Relaxed structures: PbSi

In PbSi, every Si atom was replaced by Ga, Ge, In or Sb. Each began in the structure of PbSi, and the atoms and the lattice relaxed within its symmetry.

PbGa (I-4m2), unstable to distortion according to a learned potential, relaxed in PBE (VASP):
{"group": "I-4m2", "cell": {"a": 5.747, "c": 3.233}, "sites": [["Ga", "2c", 0, 0.5, 0.25], ["Pb", "2a", 0, 0, 0]]}

PbGe (I-4m2), unstable to distortion according to a learned potential, relaxed in PBE (VASP):
{"group": "I-4m2", "cell": {"a": 5.741, "c": 3.204}, "sites": [["Ge", "2c", 0, 0.5, 0.25], ["Pb", "2a", 0, 0, 0]]}

PbIn (I-4m2), unstable to distortion according to a learned potential, relaxed in PBE (VASP):
{"group": "I-4m2", "cell": {"a": 6.157, "c": 3.254}, "sites": [["In", "2c", 0, 0.5, 0.25], ["Pb", "2a", 0, 0, 0]]}

PbSb (I-4m2), unstable to distortion according to a learned potential, relaxed in PBE (VASP):
{"group": "I-4m2", "cell": {"a": 6.236, "c": 3.258}, "sites": [["Pb", "2a", 0, 0, 0], ["Sb", "2c", 0, 0.5, 0.25]]}

PbGe (I-4m2), held on the lattice of PbSi, relaxed in PBE (VASP):
{"group": "I-4m2", "cell": {"a": 5.598, "c": 3.147}, "sites": [["Ge", "2c", 0, 0.5, 0.25], ["Pb", "2a", 0, 0, 0]]}
